Relaxed structures: B

In pure B, one B atom in 48 (6-fold site) was replaced by Ge or Sn. All runs used one cell of 48 atoms, in which the atoms and the lattice relaxed.

Ge substituting for B (6-fold site) in B (R-3m), 1 in 48, relaxed in r2SCAN (our DFT code):
48
Lattice="4.9391 -2.8516 4.2036 -4.9619 -2.8094 4.2577 0.048 -5.7018 -4.2577" pbc="T T T"
B 1.093 -6.305 -2.555
B -0.981 -6.245 -2.427
B 0.003 -4.539 -2.427
B 1.734 -6.675 -1.025
B -1.577 -6.6 -0.741
B 0.013 -3.846 -0.741
Ge 0.992 -6.247 0.617
B -2.421 -8.944 0.678
B 2.495 -8.941 0.697
B -4.065 -6.178 0.743
B 4.077 -6.201 0.697
B -1.596 -1.902 0.743
B 1.621 -1.942 0.678
B -1.008 -6.124 0.774
B -0.114 -4.577 0.774
B -0.964 -9.117 1.777
B 1.061 -9.14 1.797
B 3.532 -4.86 1.797
B -3.504 -4.823 1.832
B -2.489 -3.065 1.832
B 2.5 -3.118 1.777
B -0.085 -7.44 1.929
B -1.493 -4.812 1.854
B 1.486 -4.718 1.929
B -2.388 -8.271 2.32
B 1.055 -2.308 2.32
B 2.507 -8.292 2.393
B -3.504 -6.501 2.422
B -1.491 -6.524 2.429
B 3.521 -6.536 2.393
B -0.01 -3.958 2.429
B -1.036 -2.226 2.422
B 1.489 -6.534 2.561
B -1.526 -9.463 3.443
B 2.518 -2.459 3.443
B 1.609 -9.455 3.473
B 0.001 -6.684 3.522
B -4.057 -5.168 3.492
B -0.887 -5.162 3.5
B 0.875 -5.17 3.522
B 4.079 -5.177 3.473
B -2.467 -2.413 3.492
B -0.011 -7.506 4.976
B -1.587 -4.758 4.958
B 1.581 -4.749 4.976
B 0.017 -6.834 6.642
B -1.005 -5.094 6.632
B 1.013 -5.109 6.642

Ge substituting for B (6-fold site) in B (R-3m), 1 in 48, relaxed in PBEsol (our DFT code):
48
Lattice="4.8991 -2.8285 4.1949 -4.937 -2.797 4.2599 0.0462 -5.6741 -4.2599" pbc="T T T"
B 1.063 -6.261 -2.573
B -0.971 -6.212 -2.431
B 0.004 -4.524 -2.431
B 1.712 -6.636 -1.046
B -1.564 -6.564 -0.746
B 0.012 -3.834 -0.746
Ge 0.992 -6.22 0.607
B -2.414 -8.895 0.674
B 2.465 -8.884 0.693
B -4.043 -6.151 0.746
B 4.036 -6.164 0.693
B -1.585 -1.894 0.746
B 1.606 -1.933 0.674
B -1.011 -6.095 0.778
B -0.118 -4.548 0.778
B -0.963 -9.069 1.771
B 1.029 -9.081 1.786
B -3.479 -4.799 1.832
B 3.488 -4.822 1.786
B -2.474 -3.059 1.832
B 2.481 -3.103 1.771
B -0.088 -7.404 1.926
B -1.502 -4.78 1.851
B 1.477 -4.693 1.926
B -2.392 -8.214 2.312
B 1.026 -2.293 2.312
B 2.477 -8.233 2.384
B -3.48 -6.481 2.424
B -1.496 -6.488 2.432
B 3.478 -6.499 2.384
B -0.02 -3.932 2.432
B -1.018 -2.217 2.424
B 1.481 -6.503 2.562
B -1.528 -9.407 3.434
B 2.492 -2.445 3.434
B 1.583 -9.398 3.462
B -0.012 -6.649 3.516
B -4.035 -5.145 3.487
B -0.895 -5.131 3.497
B 0.861 -5.137 3.516
B 4.039 -5.143 3.462
B -2.452 -2.404 3.487
B -0.025 -7.459 4.975
B -1.583 -4.733 4.961
B 1.556 -4.72 4.975
B 0.001 -6.787 6.638
B -1.001 -5.07 6.634
B 0.987 -5.079 6.638

Ge substituting for B (6-fold site) in B (R-3m), 1 in 48, relaxed in r2SCAN+rVV10 (our DFT code):
48
Lattice="4.9324 -2.8477 4.1996 -4.9577 -2.8075 4.2553 0.0474 -5.6972 -4.2553" pbc="T T T"
B 1.087 -6.298 -2.556
B -0.98 -6.24 -2.426
B 0.004 -4.536 -2.426
B 1.73 -6.668 -1.026
B -1.575 -6.594 -0.74
B 0.013 -3.844 -0.74
Ge 0.991 -6.242 0.615
B -2.421 -8.936 0.677
B 2.49 -8.932 0.695
B -4.061 -6.173 0.743
B 4.07 -6.195 0.695
B -1.595 -1.901 0.743
B 1.618 -1.94 0.677
B -1.008 -6.119 0.773
B -0.115 -4.572 0.773
B -0.964 -9.109 1.775
B 1.055 -9.13 1.793
B 3.524 -4.854 1.793
B -3.5 -4.818 1.83
B -2.487 -3.065 1.83
B 2.497 -3.115 1.775
B -0.086 -7.434 1.927
B -1.494 -4.807 1.851
B 1.484 -4.714 1.927
B -2.389 -8.261 2.319
B 1.05 -2.305 2.319
B 2.503 -8.282 2.39
B -3.499 -6.497 2.421
B -1.492 -6.518 2.429
B 3.514 -6.531 2.39
B -0.012 -3.953 2.429
B -1.033 -2.225 2.421
B 1.488 -6.529 2.56
B -1.526 -9.454 3.44
B 2.514 -2.456 3.44
B 1.604 -9.446 3.469
B -0.001 -6.679 3.519
B -4.054 -5.164 3.489
B -0.888 -5.157 3.498
B 0.873 -5.165 3.519
B 4.072 -5.171 3.469
B -2.465 -2.412 3.489
B -0.013 -7.498 4.972
B -1.587 -4.754 4.955
B 1.576 -4.744 4.972
B 0.014 -6.827 6.638
B -1.004 -5.09 6.629
B 1.009 -5.103 6.638

Ge substituting for B (6-fold site) in B (R-3m), 1 in 48, relaxed in HSE06 (VASP):
48
Lattice="4.894 -2.8255 4.186 -4.9451 -2.8039 4.2598 0.0443 -5.6846 -4.2598" pbc="T T T"
B 1.059 -6.271 -2.571
B -0.979 -6.234 -2.428
B 0.008 -4.524 -2.428
B 1.708 -6.645 -1.045
B -1.577 -6.575 -0.744
B 0.005 -3.835 -0.744
Ge 0.977 -6.223 0.598
B -2.421 -8.91 0.673
B 2.46 -8.897 0.683
B -4.053 -6.163 0.746
B 4.034 -6.17 0.683
B -1.59 -1.897 0.746
B 1.605 -1.937 0.673
B -1.014 -6.11 0.775
B -0.116 -4.555 0.775
B -0.978 -9.087 1.771
B 1.022 -9.093 1.779
B -3.49 -4.821 1.833
B -1.509 -4.788 1.846
B 3.485 -4.826 1.779
B -2.471 -3.055 1.833
B 2.48 -3.098 1.771
B -0.08 -7.404 1.923
B 1.472 -4.717 1.923
B -2.414 -8.234 2.307
B 1.023 -2.281 2.307
B 2.459 -8.252 2.374
B -3.493 -6.492 2.422
B -1.5 -6.49 2.423
B 3.475 -6.492 2.374
B -0.031 -3.944 2.423
B -1.025 -2.218 2.422
B 1.474 -6.51 2.55
B -1.543 -9.417 3.427
B 2.483 -2.444 3.427
B 1.571 -9.412 3.453
B -0.025 -6.656 3.51
B -4.047 -5.153 3.488
B -0.901 -5.139 3.494
B 0.851 -5.138 3.51
B 4.035 -5.143 3.453
B -2.462 -2.407 3.488
B -0.035 -7.47 4.963
B -1.596 -4.738 4.955
B 1.551 -4.723 4.963
B -0.017 -6.801 6.625
B -1.012 -5.075 6.628
B 0.981 -5.073 6.625

Sn substituting for B (6-fold site) in B (R-3m), 1 in 48, relaxed in r2SCAN (our DFT code):
48
Lattice="4.9547 -2.8606 4.2099 -5.011 -2.7883 4.3223 0.0907 -5.7338 -4.3223" pbc="T T T"
B 1.172 -6.358 -2.68
B -0.96 -6.255 -2.455
B 0.017 -4.563 -2.455
B 1.836 -6.741 -1.207
B -1.575 -6.607 -0.75
B 0.014 -3.854 -0.75
Sn 1.065 -6.296 0.533
B -2.391 -8.97 0.638
B 1.653 -1.966 0.638
B 2.533 -8.969 0.66
B 4.114 -6.231 0.66
B -4.09 -6.186 0.759
B -1.074 -6.092 0.795
B -0.181 -4.546 0.795
B -1.608 -1.887 0.759
B -0.915 -9.153 1.762
B 1.08 -9.178 1.779
B 3.568 -4.869 1.779
B 2.549 -3.154 1.762
B -3.535 -4.824 1.865
B -1.528 -4.799 1.881
B -2.51 -3.049 1.865
B -0.123 -7.458 1.999
B 1.477 -4.686 1.999
B -2.344 -8.293 2.273
B 1.09 -2.345 2.273
B 2.527 -8.318 2.381
B 3.546 -6.552 2.381
B -3.536 -6.502 2.455
B -1.527 -6.521 2.452
B -0.036 -3.939 2.452
B -1.057 -2.209 2.455
B 1.479 -6.535 2.65
B -1.495 -9.496 3.432
B 2.556 -2.48 3.432
B 1.621 -9.482 3.473
B -4.086 -5.167 3.525
B -0.904 -5.16 3.537
B 4.102 -5.185 3.473
B -2.488 -2.4 3.525
B -0.017 -6.686 3.568
B 0.862 -5.165 3.568
B -0.026 -7.51 5.021
B -1.6 -4.758 4.997
B 1.571 -4.745 5.021
B 0.008 -6.838 6.688
B -1.009 -5.099 6.685
B 1.006 -5.11 6.688

Sn substituting for B (6-fold site) in B (R-3m), 1 in 48, relaxed in PBEsol (our DFT code):
48
Lattice="4.9117 -2.8358 4.2002 -4.9841 -2.7795 4.3215 0.0849 -5.7061 -4.3215" pbc="T T T"
B 1.128 -6.308 -2.692
B -0.952 -6.226 -2.457
B 0.017 -4.548 -2.457
B 1.806 -6.7 -1.224
B -1.562 -6.577 -0.755
B 0.015 -3.845 -0.755
Sn 1.061 -6.27 0.528
B -2.392 -8.922 0.637
B 1.631 -1.953 0.637
B 2.497 -8.911 0.657
B 4.066 -6.193 0.657
B -4.067 -6.161 0.761
B -1.079 -6.065 0.797
B -0.186 -4.519 0.797
B -1.597 -1.883 0.761
B -0.926 -9.103 1.755
B 1.046 -9.114 1.771
B 3.517 -4.834 1.771
B 2.521 -3.132 1.755
B -3.511 -4.802 1.863
B -1.535 -4.771 1.879
B -2.496 -3.044 1.863
B -0.123 -7.428 2
B 1.472 -4.665 2
B -2.357 -8.235 2.265
B 1.054 -2.327 2.265
B 2.495 -8.259 2.373
B 3.501 -6.517 2.373
B -3.509 -6.485 2.453
B -1.527 -6.488 2.452
B -0.044 -3.919 2.452
B -1.037 -2.204 2.453
B 1.47 -6.506 2.65
B -1.5 -9.442 3.421
B 2.528 -2.465 3.421
B 1.592 -9.424 3.461
B 4.058 -5.152 3.461
B -4.063 -5.148 3.516
B -0.914 -5.129 3.53
B -2.473 -2.393 3.516
B -0.031 -6.652 3.562
B 0.847 -5.133 3.562
B -0.045 -7.466 5.018
B -1.599 -4.734 4.998
B 1.544 -4.714 5.018
B -0.012 -6.793 6.679
B -1.008 -5.075 6.68
B 0.978 -5.079 6.679

Sn substituting for B (6-fold site) in B (R-3m), 1 in 48, relaxed in r2SCAN+rVV10 (our DFT code):
48
Lattice="4.9485 -2.857 4.2043 -5.0071 -2.7851 4.3192 0.0916 -5.7288 -4.3192" pbc="T T T"
B 1.169 -6.351 -2.681
B -0.958 -6.249 -2.454
B 0.018 -4.56 -2.454
B 1.835 -6.735 -1.208
B -1.572 -6.602 -0.749
B 0.016 -3.852 -0.749
Sn 1.066 -6.291 0.531
B -2.389 -8.961 0.637
B 1.65 -1.964 0.637
B 2.529 -8.959 0.658
B 4.108 -6.224 0.658
B -4.085 -6.18 0.758
B -1.072 -6.088 0.795
B -0.179 -4.541 0.795
B -1.606 -1.886 0.758
B 1.076 -9.168 1.774
B -0.911 -9.144 1.758
B 3.563 -4.862 1.774
B 2.548 -3.153 1.758
B -3.53 -4.818 1.862
B -1.53 -4.793 1.879
B -2.508 -3.047 1.862
B -0.13 -7.447 1.994
B 1.469 -4.678 1.994
B -2.339 -8.284 2.27
B 1.089 -2.346 2.27
B 2.523 -8.307 2.378
B 3.54 -6.546 2.378
B -3.53 -6.496 2.455
B -1.532 -6.513 2.452
B -0.04 -3.931 2.452
B -1.055 -2.208 2.455
B 1.478 -6.529 2.648
B -1.492 -9.486 3.428
B 2.553 -2.478 3.428
B 1.617 -9.472 3.468
B -4.082 -5.161 3.521
B -0.905 -5.153 3.533
B 4.096 -5.179 3.468
B -2.487 -2.398 3.521
B -0.018 -6.679 3.564
B 0.86 -5.158 3.564
B -0.027 -7.501 5.015
B -1.599 -4.753 4.992
B 1.567 -4.741 5.015
B 0.006 -6.829 6.681
B -1.006 -5.095 6.679
B 1.002 -5.105 6.681

Sn substituting for B (6-fold site) in B (R-3m), 1 in 48, relaxed in HSE06 (VASP):
48
Lattice="4.9225 -2.842 4.2017 -4.9876 -2.7807 4.3175 0.0856 -5.7097 -4.3175" pbc="T T T"
B 1.145 -6.322 -2.68
B -0.956 -6.235 -2.453
B 0.02 -4.545 -2.453
B 1.816 -6.709 -1.21
B -1.567 -6.582 -0.752
B 0.014 -3.842 -0.752
Sn 1.058 -6.271 0.528
B -2.391 -8.932 0.638
B 1.638 -1.954 0.638
B 2.508 -8.923 0.66
B 4.079 -6.201 0.66
B -4.071 -6.162 0.76
B -1.074 -6.069 0.798
B -0.183 -4.526 0.798
B -1.601 -1.884 0.76
B -0.925 -9.111 1.758
B 1.06 -9.128 1.775
B 3.533 -4.844 1.775
B 2.526 -3.134 1.758
B -3.517 -4.805 1.862
B -1.527 -4.779 1.879
B -2.499 -3.042 1.862
B -0.119 -7.424 1.996
B 1.468 -4.675 1.996
B -2.352 -8.252 2.268
B 1.069 -2.328 2.268
B 2.505 -8.274 2.375
B -1.523 -6.495 2.449
B 3.516 -6.523 2.375
B -0.039 -3.924 2.449
B -3.516 -6.483 2.451
B -1.045 -2.204 2.451
B 1.465 -6.506 2.644
B -1.495 -9.455 3.422
B 2.539 -2.468 3.422
B 1.601 -9.437 3.463
B -4.067 -5.15 3.518
B 4.071 -5.158 3.463
B -0.91 -5.135 3.529
B -2.475 -2.393 3.518
B -0.025 -6.657 3.564
B 0.85 -5.141 3.564
B -0.04 -7.475 5.015
B -1.597 -4.738 4.993
B 1.552 -4.718 5.015
B -0.004 -6.805 6.677
B -1.011 -5.077 6.674
B 0.989 -5.084 6.677
